Relaxed structures: YTiRu2

In YTiRu2, every Ru atom was replaced by Cu, Rh or Ir. Each began in the structure of YTiRu2, and the atoms and the lattice relaxed within its symmetry.

YTiRu2 (P4/mmm), relaxed in PBEsol (our DFT code):
{"group": "P4/mmm", "cell": {"a": 3.16, "c": 6.578}, "sites": [["Ru", "2h", 0.5, 0.5, 0.281], ["Ti", "1b", 0, 0, 0.5], ["Y", "1a", 0, 0, 0]]}

YTiRu2 (P4/mmm), relaxed in vdW-DF-cx (VASP):
{"group": "P4/mmm", "cell": {"a": 3.166, "c": 6.584}, "sites": [["Ru", "2h", 0.5, 0.5, 0.2807], ["Ti", "1b", 0, 0, 0.5], ["Y", "1a", 0, 0, 0]]}

YTiRu2 (P4/mmm), relaxed in r2SCAN+D3(BJ) (our DFT code):
{"group": "P4/mmm", "cell": {"a": 3.172, "c": 6.589}, "sites": [["Ru", "2h", 0.5, 0.5, 0.2809], ["Ti", "1b", 0, 0, 0.5], ["Y", "1a", 0, 0, 0]]}

YTiRu2 (P4/mmm), relaxed in SCAN+rVV10 (VASP):
{"group": "P4/mmm", "cell": {"a": 3.188, "c": 6.569}, "sites": [["Ru", "2h", 0.5, 0.5, 0.2797], ["Ti", "1b", 0, 0, 0.5], ["Y", "1a", 0, 0, 0]]}

YTiRu2 (P4/mmm), relaxed in HSE12s (our DFT code):
{"group": "P4/mmm", "cell": {"a": 3.178, "c": 6.567}, "sites": [["Ru", "2h", 0.5, 0.5, 0.2809], ["Ti", "1b", 0, 0, 0.5], ["Y", "1a", 0, 0, 0]]}

YTiRu2 (P4/mmm), relaxed in HSE06 (our DFT code):
{"group": "P4/mmm", "cell": {"a": 3.182, "c": 6.577}, "sites": [["Ru", "2h", 0.5, 0.5, 0.2808], ["Ti", "1b", 0, 0, 0.5], ["Y", "1a", 0, 0, 0]]}

YTiRu2 (P4/mmm), relaxed in LDA (SIESTA):
{"group": "P4/mmm", "cell": {"a": 3.14, "c": 6.536}, "sites": [["Ru", "2h", 0.5, 0.5, 0.2806], ["Ti", "1b", 0, 0, 0.5], ["Y", "1a", 0, 0, 0]]}

YTiCu2 (P4/mmm), spin-polarized, unstable to distortion according to a learned potential, relaxed in PBEsol (our DFT code):
{"group": "P4/mmm", "cell": {"a": 3.203, "c": 6.559}, "sites": [["Cu", "2h", 0.5, 0.5, 0.3005], ["Ti", "1b", 0, 0, 0.5], ["Y", "1a", 0, 0, 0]]}

YTiCu2 (P4/mmm), spin-polarized, unstable to distortion according to a learned potential, relaxed in vdW-DF-cx (VASP):
{"group": "P4/mmm", "cell": {"a": 3.214, "c": 6.559}, "sites": [["Cu", "2h", 0.5, 0.5, 0.2984], ["Ti", "1b", 0, 0, 0.5], ["Y", "1a", 0, 0, 0]]}

YTiCu2 (P4/mmm), spin-polarized, unstable to distortion according to a learned potential, relaxed in HSE12s (our DFT code) (doubtful):
{"group": "P4/mmm", "cell": {"a": 3.363, "c": 6.444}, "sites": [["Cu", "2h", 0.5, 0.5, 0.2858], ["Ti", "1b", 0, 0, 0.5], ["Y", "1a", 0, 0, 0]]}

YTiCu2 (P4/mmm), spin-polarized, unstable to distortion according to a learned potential, relaxed in HSE06 (our DFT code) (doubtful):
{"group": "P4/mmm", "cell": {"a": 3.347, "c": 6.415}, "sites": [["Cu", "2h", 0.5, 0.5, 0.2882], ["Ti", "1b", 0, 0, 0.5], ["Y", "1a", 0, 0, 0]]}

YTiRh2 (P4/mmm), relaxed in PBEsol (our DFT code):
{"group": "P4/mmm", "cell": {"a": 3.108, "c": 6.963}, "sites": [["Rh", "2h", 0.5, 0.5, 0.2903], ["Ti", "1b", 0, 0, 0.5], ["Y", "1a", 0, 0, 0]]}

YTiRh2 (P4/mmm), relaxed in vdW-DF-cx (VASP):
{"group": "P4/mmm", "cell": {"a": 3.114, "c": 6.958}, "sites": [["Rh", "2h", 0.5, 0.5, 0.2896], ["Ti", "1b", 0, 0, 0.5], ["Y", "1a", 0, 0, 0]]}

YTiRh2 (P4/mmm), relaxed in HSE12s (our DFT code):
{"group": "P4/mmm", "cell": {"a": 3.109, "c": 7.044}, "sites": [["Rh", "2h", 0.5, 0.5, 0.293], ["Ti", "1b", 0, 0, 0.5], ["Y", "1a", 0, 0, 0]]}

YTiRh2 (P4/mmm), relaxed in HSE06 (our DFT code):
{"group": "P4/mmm", "cell": {"a": 3.114, "c": 7.056}, "sites": [["Rh", "2h", 0.5, 0.5, 0.2925], ["Ti", "1b", 0, 0, 0.5], ["Y", "1a", 0, 0, 0]]}

YTiIr2 (P4/mmm), relaxed in PBEsol (our DFT code):
{"group": "P4/mmm", "cell": {"a": 3.07, "c": 7.15}, "sites": [["Ir", "2h", 0.5, 0.5, 0.2897], ["Ti", "1b", 0, 0, 0.5], ["Y", "1a", 0, 0, 0]]}

YTiIr2 (P4/mmm), relaxed in vdW-DF-cx (VASP):
{"group": "P4/mmm", "cell": {"a": 3.079, "c": 7.151}, "sites": [["Ir", "2h", 0.5, 0.5, 0.2891], ["Ti", "1b", 0, 0, 0.5], ["Y", "1a", 0, 0, 0]]}

YTiIr2 (P4/mmm), relaxed in r2SCAN+D3(BJ) (our DFT code):
{"group": "P4/mmm", "cell": {"a": 3.079, "c": 7.168}, "sites": [["Ir", "2h", 0.5, 0.5, 0.2905], ["Ti", "1b", 0, 0, 0.5], ["Y", "1a", 0, 0, 0]]}

YTiIr2 (P4/mmm), relaxed in SCAN+rVV10 (VASP):
{"group": "P4/mmm", "cell": {"a": 3.066, "c": 7.145}, "sites": [["Ir", "2h", 0.5, 0.5, 0.2907], ["Ti", "1b", 0, 0, 0.5], ["Y", "1a", 0, 0, 0]]}

YTiIr2 (P4/mmm), relaxed in HSE12s (our DFT code):
{"group": "P4/mmm", "cell": {"a": 3.077, "c": 7.185}, "sites": [["Ir", "2h", 0.5, 0.5, 0.2923], ["Ti", "1b", 0, 0, 0.5], ["Y", "1a", 0, 0, 0]]}

YTiIr2 (P4/mmm), relaxed in HSE06 (our DFT code):
{"group": "P4/mmm", "cell": {"a": 3.083, "c": 7.192}, "sites": [["Ir", "2h", 0.5, 0.5, 0.2917], ["Ti", "1b", 0, 0, 0.5], ["Y", "1a", 0, 0, 0]]}

YTiIr2 (P4/mmm), relaxed in LDA (SIESTA):
{"group": "P4/mmm", "cell": {"a": 3.046, "c": 7.088}, "sites": [["Ir", "2h", 0.5, 0.5, 0.2892], ["Ti", "1b", 0, 0, 0.5], ["Y", "1a", 0, 0, 0]]}

YTiCu2 (P4/mmm), held on the lattice of YTiRu2, spin-polarized, relaxed in r2SCAN (our DFT code):
{"group": "P4/mmm", "cell": {"a": 3.189, "c": 6.624}, "sites": [["Cu", "2h", 0.5, 0.5, 0.299], ["Ti", "1b", 0, 0, 0.5], ["Y", "1a", 0, 0, 0]]}

YTiCu2 (P4/mmm), held on the lattice of YTiRu2, spin-polarized, relaxed in PBEsol (our DFT code):
{"group": "P4/mmm", "cell": {"a": 3.16, "c": 6.578}, "sites": [["Cu", "2h", 0.5, 0.5, 0.2995], ["Ti", "1b", 0, 0, 0.5], ["Y", "1a", 0, 0, 0]]}

YTiCu2 (P4/mmm), held on the lattice of YTiRu2, spin-polarized, relaxed in vdW-DF-cx (VASP):
{"group": "P4/mmm", "cell": {"a": 3.166, "c": 6.584}, "sites": [["Cu", "2h", 0.5, 0.5, 0.2974], ["Ti", "1b", 0, 0, 0.5], ["Y", "1a", 0, 0, 0]]}

YTiCu2 (P4/mmm), held on the lattice of YTiRu2, spin-polarized, relaxed in HSE12s (our DFT code) (doubtful):
{"group": "P4/mmm", "cell": {"a": 3.178, "c": 6.567}, "sites": [["Cu", "2h", 0.5, 0.5, 0.2832], ["Ti", "1b", 0, 0, 0.5], ["Y", "1a", 0, 0, 0]]}

YTiCu2 (P4/mmm), held on the lattice of YTiRu2, spin-polarized, relaxed in HSE06 (our DFT code):
{"group": "P4/mmm", "cell": {"a": 3.182, "c": 6.578}, "sites": [["Cu", "2h", 0.5, 0.5, 0.2906], ["Ti", "1b", 0, 0, 0.5], ["Y", "1a", 0, 0, 0]]}
